Relaxed structures: InAl5N6

In InAl5N6, one Al atom in 15 (site 1 of 2) was replaced by Zn or Sn. All runs used one cell of 36 atoms, in which the atoms and the lattice relaxed.

Zn substituting for Al (site 1 of 2) in InAl5N6 (P31m), 1 in 15, spin-polarized, relaxed in r2SCAN (VASP):
36
Lattice="-2.7679 4.7898 5.0925 -2.7679 -4.7898 5.0925 5.5244 0 5.0863" pbc="T T T"
In -0.004 0 0.018
N -0.005 0 2.93
Al -0.022 -3.15 5.091
Al -2.769 -1.595 5.098
Al 2.753 -1.599 5.091
In -0.01 0 5.121
Al -2.769 1.595 5.098
Al 2.753 1.599 5.091
Al -0.022 3.15 5.091
N -1.754 -3.018 5.746
N 3.477 0 5.732
N -1.754 3.018 5.746
N 1.014 -1.761 5.755
N -2.053 0 5.756
N 1.014 1.761 5.755
Al -1.821 -3.148 7.633
Al 0.937 -1.636 7.639
Al -1.901 0 7.648
Al 3.626 0 7.623
Al 0.937 1.636 7.639
Al -1.821 3.148 7.633
N -0.004 0 8.028
N -0.059 -3.098 8.294
N -2.769 -1.604 8.278
N 2.76 -1.593 8.275
N -2.769 1.604 8.278
N 2.76 1.593 8.275
N -0.059 3.098 8.294
In 0.03 0 10.221
N -2.049 0 10.685
N 1.018 -1.78 10.839
N 1.018 1.78 10.839
Al 0.947 -1.65 12.725
Al 0.947 1.65 12.725
Zn -1.889 0 12.8
N 0.109 0 13.114

Zn substituting for Al (site 1 of 2) in InAl5N6 (P31m), 1 in 15, spin-polarized, relaxed in PBE (VASP):
36
Lattice="-2.7805 4.8271 5.144 -2.7805 -4.8271 5.144 5.5606 0 5.1438" pbc="T T T"
In -0.003 0 0.019
N -0.001 0 2.961
Al -0.006 -3.193 5.139
Al -0.006 3.193 5.139
Al -2.78 -1.607 5.15
Al 2.775 -1.613 5.15
In -0.003 0 5.168
Al -2.78 1.607 5.15
Al 2.775 1.613 5.15
N -1.756 -3.041 5.805
N 1.021 -1.777 5.817
N -2.058 0 5.816
N 3.501 0 5.805
N 1.021 1.777 5.817
N -1.756 3.041 5.805
Al -1.827 -3.174 7.708
Al 0.946 -1.646 7.72
Al -1.907 0 7.726
Al 3.653 0 7.709
Al 0.946 1.646 7.72
Al -1.827 3.174 7.708
N 0.003 0 8.108
N -0.054 -3.115 8.393
N -2.779 -1.62 8.356
N 2.781 -1.605 8.367
N -2.779 1.62 8.356
N 2.781 1.605 8.367
N -0.054 3.115 8.393
In 0.021 0 10.319
N -2.055 0 10.818
N 1.03 -1.789 10.957
N 1.03 1.789 10.957
Al 0.962 -1.666 12.859
Zn -1.911 0 12.889
Al 0.962 1.666 12.859
N 0.127 0 13.272

Sn substituting for Al (site 1 of 2) in InAl5N6 (P31m), 1 in 15, relaxed in r2SCAN (VASP):
36
Lattice="-2.7781 4.811 5.155 -2.7781 -4.811 5.155 5.5501 0 5.1518" pbc="T T T"
In 0.018 0 0.071
N 0.002 0 2.959
Al -0.014 -3.179 5.108
Al -0.014 3.179 5.108
Al -2.773 -1.604 5.161
Al 2.754 -1.634 5.207
In -0.003 0 5.183
Al -2.773 1.604 5.161
Al 2.754 1.634 5.207
N -1.74 -3.021 5.825
N 1.007 -1.791 5.842
N -2.059 0 5.819
N 3.478 0 5.814
N 1.007 1.791 5.842
N -1.74 3.021 5.825
Al -1.858 -3.138 7.713
Al 0.938 -1.608 7.724
Al -1.915 0 7.724
Al 3.641 0 7.723
Al 0.938 1.608 7.724
Al -1.858 3.138 7.713
N -0.006 0 8.1
N -2.781 -1.618 8.364
N 2.769 -1.603 8.38
N -2.781 1.618 8.364
N 2.769 1.603 8.38
N -0.096 -3.047 8.456
N -0.096 3.047 8.456
In 0.04 0 10.284
N -2.055 0 10.789
N 1.035 -1.777 10.986
N 1.035 1.777 10.986
Al 0.985 -1.671 12.874
Sn -1.895 0 12.898
Al 0.985 1.671 12.874
N 0.194 0 13.338

Sn substituting for Al (site 1 of 2) in InAl5N6 (P31m), 1 in 15, relaxed in PBE (VASP):
36
Lattice="-2.7987 4.8472 5.2012 -2.7987 -4.8472 5.2012 5.5923 0 5.1984" pbc="T T T"
In 0.018 0 0.069
N 0.002 0 2.986
Al -0.014 -3.201 5.154
Al -2.794 -1.616 5.206
In -0.003 0 5.225
Al -2.794 1.616 5.206
Al -0.014 3.201 5.154
Al 2.776 -1.645 5.254
Al 2.776 1.645 5.254
N -1.752 -3.043 5.879
N 1.017 -1.805 5.897
N -2.075 0 5.874
N 3.505 0 5.867
N 1.017 1.805 5.897
N -1.752 3.043 5.879
Al -1.873 -3.162 7.782
Al 0.947 -1.619 7.793
Al -1.928 0 7.794
Al 3.67 0 7.793
Al 0.947 1.619 7.793
Al -1.873 3.162 7.782
N -0.006 0 8.174
N -2.802 -1.63 8.44
N -2.802 1.63 8.44
N -0.096 -3.071 8.532
N 2.791 -1.615 8.456
N 2.791 1.615 8.456
N -0.096 3.071 8.532
In 0.043 0 10.374
N -2.069 0 10.885
N 1.044 -1.792 11.086
N 1.044 1.792 11.086
Al 0.991 -1.685 12.99
Sn -1.909 0 13.01
Al 0.991 1.685 12.99
N 0.193 0 13.459
